Computed properties of Mg3ZnSe3Te (P1)

Mg3ZnSe3Te was built from Cd4Se3Te (Cm; itself made from CdSe by substitution) by replacing Cd by Zn, then replacing 75% of the Zn by Mg in an ordered pattern.

Method
LDA: plane-wave DFT (VASP), gave the structure
HSE06@PBE: hybrid DFT (GPAW), at the LDA geometry
PET-OMat-S+D3(BJ): machine-learned potential, relaxed for itself

Computing times, on virtual CPUs of a shared server
Method | k-points | One run
LDA (VASP) | 4×4×4 | not given
HSE06@PBE (GPAW) | 2×2×2 | 3.9 min on 4 CPUs
PET-OMat-S+D3(BJ) | n/a | under 1 s on 1 CPU
One run is the wall time to compute the 16-atom cell from scratch, at fixed geometry with those k-points, plus any analysis of its bands, orbitals and charges, which differs between methods.

Spin-orbit coupling is left out of the properties listed below, though the crystal holds Te.

Properties
Method | Band gap (eV) | Formation energy (eV/atom) | Volume per atom (Å³) | Bulk modulus (GPa)
LDA | 1.68 | −0.988 | 26.02 | n/a
HSE06@PBE | 2.71 | n/a | n/a | n/a
PET-OMat-S+D3(BJ) | n/a | −0.974 | 26.63 | 47

In LDA the gap is direct in this ordered cell; the valence edge is mainly Te p; the conduction edge is mainly Se s and Zn s. Local-orbital LDA in the program CP2K has no result, as its relaxation didn't settle in 14 steps.

Stability
At 0 K, PET-OMat-S+D3(BJ) finds no imaginary vibration at the zone centre.

Structure
The crystal is triclinic (P1). Its primitive cell in fractional coordinates:
a, b, c = 7.993, 8.017, 8.392 Å; α, β, γ = 105.21°, 74.98°, 63.19°
Se 0.5997 0.2652 0.1638
Se 0.1112 0.7697 0.6729
Se 0.518 0.8484 0.833
Se 0.0235 0.3718 0.3293
Se 0.0152 0.3629 0.8458
Se 0.5334 0.8399 0.3263
Mg 0.9154 0.5851 0.6709
Mg 0.4143 0.0751 0.1654
Mg 0.8428 0.1629 0.8432
Mg 0.3441 0.6554 0.34
Mg 0.4045 0.0709 0.666
Mg 0.8325 0.1906 0.3231
Zn 0.9126 0.5822 0.1645
Zn 0.3336 0.6745 0.8286
Te 0.5988 0.2781 0.6676
Te 0.1038 0.7707 0.1597